Ca2Mn2CuNiAs4 (I212121)

Ca2Mn2CuNiAs4 was modelled from Ca2Cu3NiAs4 (P-4m2) by replacing 66.7% of the Cu by Mn in an ordered pattern.

VASP relaxed the cell in r2SCAN, with PBE PAW potentials (Ca_sv, Mn_pv, Ni, Cu, As), a 500 eV cutoff, Gaussian smearing of 0.1 eV. A copy was also relaxed with PBEsol (Quantum ESPRESSO) and the machine-learned potential PET-OMat-S.

Computing times, on virtual CPUs of a shared Intel Xeon server
Method | k-points | One run
r2SCAN (VASP) | 5×5×5 | not given
r2SCAN (GPAW) | 5×5×5 | 81 min on 8 CPUs
PBEsol (Quantum ESPRESSO) | 5×5×5 | not given
PET-OMat-S | n/a | under 1 s on 1 CPU
PBEsol+DMFT (w2dynamics) | 6×6×6 | not given
One run is the wall time to compute the 20-atom cell from scratch, at fixed geometry with those k-points, plus any analysis of its bands, orbitals and charges, which differs between methods. DMFT's k-points and times are for primitive cells, which can have fewer atoms, and one run covers its bands and all the iterations of its loop.

r2SCAN tends to overstate a metal's moments. The formation energy's elemental references include antiferromagnetic fcc Mn. The spins were started parallel, and another order may lie lower.

Property | r2SCAN | PBEsol | PET-OMat-S
Formation energy (eV/atom) | −0.629 | −0.484 | −0.491
Spin moment per atom (μB) | 0.79 | 0.59 | n/a
Volume per atom (Å³) | 18.38 | 17.08 | 17.73
Bulk modulus (GPa) | n/a | n/a | 66

It has no band gap in r2SCAN, and the states at the Fermi level are mainly Mn d, As p and Ni d. Dynamical mean-field theory (PBEsol+DMFT in w2dynamics; U = 6 eV and J = 0.76 eV on Mn d; U = 8.5 eV and J = 0.93 eV on Ni d; a static U of 2 eV on As p) describes the paramagnet at 600 K. Such results depend on U and J, and some true Mott insulators stay metals. The paramagnet is a bad metal, in which d electrons of Mn scatter too strongly to form quasiparticles, so it has no mass enhancement. It has unscreened d moments of up to 3.6 μB.

At 0 K, PET-OMat-S finds no imaginary vibration in a supercell of 80 atoms. Its r2SCAN energy of mixing from Ca2Cu3NiAs4 and Ca2Mn3NiAs4 in the P-4m2 structure is −13 meV/atom.

data_Ca2Mn2CuNiAs4
_symmetry_space_group_name_H-M 'I212121'
_symmetry_Int_Tables_number 24
_cell_length_a 6.019
_cell_length_b 6.196
_cell_length_c 19.71
_cell_angle_alpha 90
_cell_angle_beta 90
_cell_angle_gamma 90
loop_
_atom_site_label
_atom_site_fract_x
_atom_site_fract_y
_atom_site_fract_z
Ca1 0 0.25 0.6244
Ca2 0 0.25 0.1225
Ni1 0.7521 0 0.25
Mn1 0.2494 0 0.25
Mn2 0 0.25 0.4445
Cu1 0 0.25 0.9351
As1 0.25 0.0066 0
As2 0.25 0.4937 0
As3 0 0.25 0.3172
As4 0 0.25 0.8149